Crystal record: Sm2Cu9Mn3P7 (Pm)

The starting structure is Crystallography Open Database 4333629.

VASP relaxed the atoms and the lattice in PBE, with PBE PAW potentials (P, Mn_pv, Cu, Sm_3), a 520 eV cutoff, Gaussian smearing of 0.1 eV and 3×3×7 k-points along the computed cell's own vectors. The spins are collinear and spin–orbit coupling is left out, so no moment has an orbital part. An atom's moment is the part within a sphere round it, so the atoms' moments needn't add up to the cell's. In a test, such moments on V to Ni lay typically 0.2 to 0.4 μB from measured ordered moments. In a test, a search of spin orders like the one below ended with antiparallel spins for three in four known antiferromagnets, and with parallel ones for seven in eight ferromagnets.

Computing times, on virtual CPUs of a shared Intel Xeon server
Method | k-points | Work | Runs | Total CPU time
PBE (VASP) | 3×3×7 | 1 cell of 21 atoms, relaxed | 10 | 5.4 h
A total includes any relaxation, mostly from another method's geometry, and further runs for band edges, spin states, other properties or references, whose cells and meshes can differ.

The relaxed crystal lies within 0.1 Å of the higher symmetry P-6. In a test of crystals so near a higher symmetry, about one in twenty had stopped over 1 meV per atom short of its minimum. The 4f electrons of Sm are frozen in the core, as in Sm³⁺, so no computed moment includes theirs. By Hund's rules the free ion has 0.71 μB, from spin and orbit together, and a crystal's field can lower that. The PBE formation energy is against the pure elements, each relaxed by the same method, and has no fitted corrections. In a test on known compounds, such values lay typically 0.05 eV per atom from measured enthalpies, and over 0.18 in one case of ten. It doesn't show whether the crystal is stable against other compounds.

Property | Method and value
Net spin moment of the 21-atom cell, without the 4f electrons of Sm | PBE gives 4.37 μB
Formation energy | PBE gives −0.453 eV/atom
Volume | PBE gives 14.36 Å³ per atom

In PBE the state given has antiparallel spins that don't cancel, and no gap or one of under 0.1 eV. Its spins started with sizes of 4 μB on Mn. The crystal was first relaxed from a start with parallel spins, and one other pattern of signs was then tried at that geometry. That lay 140 meV per atom of Mn below the first state, so it was relaxed in its turn and is the one given. The first had parallel spins, with a net moment of 10.78 μB for this cell. An order that wasn't tried may lie lower. The relaxation kept the symmetry of the atoms and their starting spins. Any distortions of under 0.02 Å were then averaged out. The crystal started in the space group P-6 and ended in Pm. That change may belong to this one state at 0 K, and need not be seen in a sample.

The crystal is monoclinic (Pm). Its 21-atom cell in JSON:
{"lattice_angstrom": [[9.5564, 0.0082, 0.0], [-4.7711, 8.2674, 0.0], [0.0, 0.0, 3.816]], "species": ["P", "P", "P", "P", "P", "P", "P", "Mn", "Mn", "Mn", "Cu", "Cu", "Cu", "Cu", "Cu", "Cu", "Cu", "Cu", "Cu", "Sm", "Sm"], "fractional": [[0.0821, 0.6232, 0.0], [0.5424, 0.9195, 0.0], [0.3774, 0.4586, 0.0], [0.7875, 0.7441, 0.5], [0.9583, 0.2131, 0.5], [0.2541, 0.0428, 0.5], [0.6659, 0.3338, 0.0], [0.8802, 0.4218, 0.5], [0.5354, 0.1164, 0.5], [0.5818, 0.458, 0.5], [0.0927, 0.3813, 0.0], [0.2878, 0.906, 0.0], [0.6184, 0.7109, 0.0], [0.8307, 0.6138, 0.0], [0.7827, 0.1706, 0.0], [0.3861, 0.2172, 0.0], [0.054, 0.76, 0.5], [0.7075, 0.9477, 0.5], [0.2413, 0.2942, 0.5], [0.9994, 0.9999, 0.0], [0.3343, 0.667, 0.5]]}

Spin moments in μB, without the 4f electrons of Sm, in the same order of atoms:
PBE: 0.02 0.03 −0.01 0.03 0.01 −0.02 0.02 3.62 3.58 −3.46 0.03 0.03 0.01 0.02 0.04 0.01 0.03 0.03 0.00 0.02 0.01